Ni4AuAgIn6 (P2/m)

The starting structure is that of NiIn (P6/mmm), with 1/6 of the Ni replaced by Ag and 1/6 of the Ni replaced by Au in one ordered arrangement.

The geometry is from r2SCAN (VASP, 500 eV cutoff) under symmetry constraints. Values from the machine-learned potential PET-OMat-S and BEEF-vdW (VASP) follow a separate relaxation.

Computing times, on virtual CPUs of a shared Intel Xeon server
Method | k-points | One run
r2SCAN (VASP) | 7×4×7 | not given
r2SCAN (GPAW) | 7×4×7 | 12 min on 8 CPUs
BEEF-vdW (VASP) | 7×4×7 | not given
PET-OMat-S | n/a | under 1 s on 1 CPU
One run is the wall time to compute the 12-atom cell from scratch, at fixed geometry with those k-points, plus any analysis of its bands, orbitals and charges, which differs between methods.

The properties listed below are for a state with no moment on Ni. BEEF-vdW is a GGA with nonlocal correlation for dispersion forces, fitted with surface chemistry in mind. The density of states is a broadened average over interpolated bands, and can be 20% or more from the value at the Fermi level itself.

The crystal is monoclinic (P2/m). Its primitive cell in fractional coordinates:
a, b, c = 5.32, 8.982, 5.447 Å; α, β, γ = 90°, 119.47°, 90°
Ni 0.5 0 0
Ni 0 0 0.5
Ni 0.5 0.5 0
Ni 0.5 0.5 0.5
Ag 0.5 0 0.5
In 0.656 0.751 0.3128
In 0.344 0.751 0.6872
In 0 0 0
In 0.656 0.249 0.3128
In 0.344 0.249 0.6872
In 0 0.5 0
Au 0 0.5 0.5

Property | Method and value
Formation energy (eV/atom) | r2SCAN gives −0.150, PET-OMat-S gives −0.109, BEEF-vdW gives −0.071
Volume per atom (Å³) | r2SCAN gives 18.88, PET-OMat-S gives 19.45, BEEF-vdW gives 20.05
Bulk modulus (GPa) | PET-OMat-S gives 90
Density of states within 0.4 eV of E_F (states/eV per atom) | r2SCAN gives 0.44, BEEF-vdW gives 0.50

It has no band gap in r2SCAN, and the states at the Fermi level are mainly Ni d.

At 0 K, PET-OMat-S finds no imaginary vibration in a supercell of 48 atoms.